Relaxed structures: LaRh4Ge2

Films of LaRh4Ge2 were cut with (001) or (100) faces. Each has the bulk's composition, and bare surfaces. Indices refer to the conventional cell of the ordered crystal (P42/mnm). The in-plane lattice was held at the bulk's, and all atoms relaxed.

The (001) surface of LaRh4Ge2 (P42/mnm), 9.7 Å film, relaxed in r2SCAN:
35
Lattice="7.7922 0 0 0 7.7922 0 0 0 20.728" pbc="T T F"
Ge 6.087 1.705 6.439
Ge 1.705 6.087 6.439
La 3.896 3.896 6.495
Rh 2.545 0.581 6.647
Rh 0.581 2.545 6.647
Rh 7.211 5.247 6.647
Rh 5.247 7.211 6.647
La 0 0 8.37
Rh 4.466 1.308 8.381
Rh 6.484 3.326 8.381
Rh 1.308 4.466 8.381
Rh 3.326 6.484 8.381
Ge 2.149 2.149 8.488
Ge 5.643 5.643 8.488
Rh 2.652 0.577 10.364
Ge 6.034 1.758 10.364
Rh 0.577 2.652 10.364
La 3.896 3.896 10.364
Rh 7.215 5.14 10.364
Ge 1.758 6.034 10.364
Rh 5.14 7.215 10.364
Ge 2.149 2.149 12.24
Ge 5.643 5.643 12.24
Rh 4.466 1.308 12.347
Rh 6.484 3.326 12.347
Rh 1.308 4.466 12.347
Rh 3.326 6.484 12.347
La 0 0 12.358
Rh 2.545 0.581 14.081
Rh 0.581 2.545 14.081
Rh 7.211 5.247 14.081
Rh 5.247 7.211 14.081
La 3.896 3.896 14.233
Ge 6.087 1.705 14.289
Ge 1.705 6.087 14.289

The (001) surface of LaRh4Ge2 (P42/mnm), 9.7 Å film, relaxed in PBEsol:
35
Lattice="7.72 0 0 0 7.72 0 0 0 20.728" pbc="T T F"
Ge 6.05 1.67 6.431
Ge 1.67 6.05 6.431
La 3.86 3.86 6.538
Rh 2.543 0.595 6.641
Rh 0.595 2.543 6.641
Rh 7.125 5.177 6.641
Rh 5.177 7.125 6.641
La 0 0 8.384
Rh 4.442 1.275 8.385
Rh 6.445 3.278 8.385
Rh 1.275 4.442 8.385
Rh 3.278 6.445 8.385
Ge 2.132 2.132 8.496
Ge 5.588 5.588 8.496
Rh 2.643 0.581 10.364
Ge 5.982 1.738 10.364
Rh 0.581 2.643 10.364
La 3.86 3.86 10.364
Rh 7.139 5.077 10.364
Ge 1.738 5.982 10.364
Rh 5.077 7.139 10.364
Ge 2.132 2.132 12.232
Ge 5.588 5.588 12.232
La 0 0 12.345
Rh 4.442 1.275 12.343
Rh 6.445 3.278 12.343
Rh 1.275 4.442 12.343
Rh 3.278 6.445 12.343
Rh 2.543 0.595 14.087
Rh 0.595 2.543 14.087
Rh 7.125 5.177 14.087
Rh 5.177 7.125 14.087
La 3.86 3.86 14.19
Ge 6.05 1.67 14.297
Ge 1.67 6.05 14.297

The (100) surface of LaRh4Ge2 (P42/mnm), 11.6 Å film, relaxed in r2SCAN:
21
Lattice="7.7922 0 0 0 3.8735 0 0 0 24.2128" pbc="T T F"
Ge 5.521 1.937 6.484
Rh 4.255 0 7.139
La 0.301 0 7.836
Rh 2.452 1.937 7.752
Rh 5.095 1.937 8.864
Rh 3.274 0 9.54
Ge 1.69 1.937 10.046
Ge 5.792 0 10.242
Rh 7.164 1.937 10.857
Rh 1.219 0 11.522
La 3.896 1.937 12.106
Rh 6.573 0 12.691
Rh 0.628 1.937 13.356
Ge 2 0 13.97
Ge 6.102 1.937 14.167
Rh 4.518 0 14.673
Rh 2.697 1.937 15.348
La 7.491 0 16.377
Rh 5.34 1.937 16.461
Rh 3.537 0 17.074
Ge 2.271 1.937 17.729

The (100) surface of LaRh4Ge2 (P42/mnm), 11.6 Å film, relaxed in PBEsol:
21
Lattice="7.72 0 0 0 3.8642 0 0 0 24.2128" pbc="T T F"
Ge 5.52 1.932 6.519
Rh 4.261 0 7.184
Rh 2.472 1.932 7.768
La 0.259 0 7.949
Rh 5.033 1.932 8.902
Rh 3.236 0 9.544
Ge 1.689 1.932 10.052
Ge 5.717 0 10.279
Rh 7.095 1.932 10.879
Rh 1.198 0 11.514
La 3.86 1.932 12.106
Rh 6.522 0 12.699
Rh 0.625 1.932 13.334
Ge 2.003 0 13.934
Ge 6.031 1.932 14.161
Rh 4.484 0 14.668
Rh 2.687 1.932 15.311
La 7.461 0 16.263
Rh 5.248 1.932 16.445
Rh 3.459 0 17.029
Ge 2.2 1.932 17.694
